Relaxed structures: LuBi2O4Cl

In LuBi2O4Cl, every Cl atom was replaced by Br or I. Each began in the structure of LuBi2O4Cl, and the atoms and the lattice relaxed within its symmetry.

LuBi2O4Cl (P4/mmm), relaxed in PBEsol (VASP):
{"group": "P4/mmm", "cell": {"a": 3.821, "c": 8.805}, "sites": [["Bi", "2h", 0.5, 0.5, 0.2809], ["Cl", "1b", 0, 0, 0.5], ["Lu", "1a", 0, 0, 0], ["O", "4i", 0, 0.5, 0.1521]]}

LuBi2O4Cl (P4/mmm), relaxed in r2SCAN (VASP):
{"group": "P4/mmm", "cell": {"a": 3.837, "c": 8.93}, "sites": [["Bi", "2h", 0.5, 0.5, 0.277], ["Cl", "1b", 0, 0, 0.5], ["Lu", "1a", 0, 0, 0], ["O", "4i", 0, 0.5, 0.151]]}

LuBi2O4Cl (P4/mmm), relaxed in PBE (CP2K):
{"group": "P4/mmm", "cell": {"a": 3.897, "c": 9.09}, "sites": [["Bi", "2h", 0.5, 0.5, 0.2757], ["Cl", "1b", 0, 0, 0.5], ["Lu", "1a", 0, 0, 0], ["O", "4i", 0, 0.5, 0.1479]]}

LuBi2O4Br (P4/mmm), relaxed in PBEsol (VASP):
{"group": "P4/mmm", "cell": {"a": 3.839, "c": 9.073}, "sites": [["Bi", "2h", 0.5, 0.5, 0.2717], ["Br", "1b", 0, 0, 0.5], ["Lu", "1a", 0, 0, 0], ["O", "4i", 0, 0.5, 0.1474]]}

LuBi2O4Br (P4/mmm), relaxed in PBE (CP2K):
{"group": "P4/mmm", "cell": {"a": 3.916, "c": 9.373}, "sites": [["Bi", "2h", 0.5, 0.5, 0.2664], ["Br", "1b", 0, 0, 0.5], ["Lu", "1a", 0, 0, 0], ["O", "4i", 0, 0.5, 0.1433]]}

LuBi2O4I (P4/mmm), relaxed in PBEsol (VASP):
{"group": "P4/mmm", "cell": {"a": 3.868, "c": 9.481}, "sites": [["Bi", "2h", 0.5, 0.5, 0.2584], ["I", "1b", 0, 0, 0.5], ["Lu", "1a", 0, 0, 0], ["O", "4i", 0, 0.5, 0.1406]]}

LuBi2O4I (P4/mmm), relaxed in PBE (CP2K):
{"group": "P4/mmm", "cell": {"a": 3.946, "c": 9.748}, "sites": [["Bi", "2h", 0.5, 0.5, 0.2546], ["I", "1b", 0, 0, 0.5], ["Lu", "1a", 0, 0, 0], ["O", "4i", 0, 0.5, 0.1373]]}

LuBi2O4Br (P4/mmm), held on the lattice of LuBi2O4Cl, relaxed in PBEsol (VASP):
{"group": "P4/mmm", "cell": {"a": 3.821, "c": 8.805}, "sites": [["Bi", "2h", 0.5, 0.5, 0.2783], ["Br", "1b", 0, 0, 0.5], ["Lu", "1a", 0, 0, 0], ["O", "4i", 0, 0.5, 0.1506]]}

LuBi2O4Br (P4/mmm), held on the lattice of LuBi2O4Cl, relaxed in PBE (CP2K):
{"group": "P4/mmm", "cell": {"a": 3.897, "c": 9.09}, "sites": [["Bi", "2h", 0.5, 0.5, 0.2729], ["Br", "1b", 0, 0, 0.5], ["Lu", "1a", 0, 0, 0], ["O", "4i", 0, 0.5, 0.1464]]}
